Relaxed structures: HfNi5

One point defect at a time was put into HfNi5: Ni vacancy (16-fold site); Hf-on-Ni antisite (16-fold site); C interstitial. The perfect cell has 24 atoms. Its lattice was held, and the atoms relaxed.

HfNi5 (F-43m), relaxed in PBEsol (VASP):
{"group": "F-43m", "cell": {"a": 6.58}, "sites": [["Hf", "4b", 0, 0, 0.5], ["Ni", "4d", 0.25, 0.25, 0.75], ["Ni", "16e", 0.1241, 0.1241, 0.1241]]}

A neutral Ni vacancy (16-fold site) in HfNi5 (F-43m), 24-atom cell, relaxed in PBEsol (VASP):
{"group": "P-43m", "cell": {"a": 6.58}, "sites": [["Hf", "4e", 0.2518, 0.2518, 0.2518], ["Ni", "3d", 0, 0, 0.5], ["Ni", "4e", 0.1259, 0.1259, 0.8741], ["Ni", "12i", 0.1224, 0.3727, 0.6273]]}

A neutral Hf-on-Ni antisite (16-fold site) in HfNi5 (F-43m), 24-atom cell, relaxed in PBEsol (VASP):
{"group": "P-43m", "cell": {"a": 6.58}, "sites": [["Hf", "1b", 0.5, 0.5, 0.5], ["Hf", "4e", 0.2369, 0.2369, 0.2369], ["Ni", "3d", 0, 0, 0.5], ["Ni", "4e", 0.127, 0.127, 0.873], ["Ni", "12i", 0.1264, 0.3753, 0.6247]]}

A neutral C interstitial in HfNi5 (F-43m), 24-atom cell, relaxed in PBEsol (VASP):
25
Lattice="0 -6.5804 0 0 0 6.5804 -6.5804 0 0" pbc="T T T"
Hf -6.531 -3.228 0.005
Hf -3.336 -0.079 0.046
Ni -2.379 -2.476 0.728
Ni -5.737 -5.704 0.785
Ni -0.785 -0.73 0.797
Ni -4.174 -4.007 0.884
Ni -4.907 -1.618 1.617
Ni -1.631 -4.904 1.663
Ni -4.075 -5.704 2.446
Ni -0.771 -2.403 2.422
Ni -2.468 -0.803 2.416
Ni -5.819 -4.107 2.528
Hf -6.511 -6.499 3.221
Hf -3.295 -3.228 3.241
Ni -2.402 -5.719 4.014
Ni -5.712 -2.403 4.061
Ni -4.087 -0.73 4.075
Ni -0.921 -3.883 4.212
Ni -1.536 -1.259 4.826
Ni -4.953 -4.904 4.921
C -2.11 -2.809 5.4
Ni -0.723 -5.719 5.692
Ni -4.018 -2.476 5.67
Ni -5.706 -0.803 5.758
Ni -2.603 -4.416 5.893
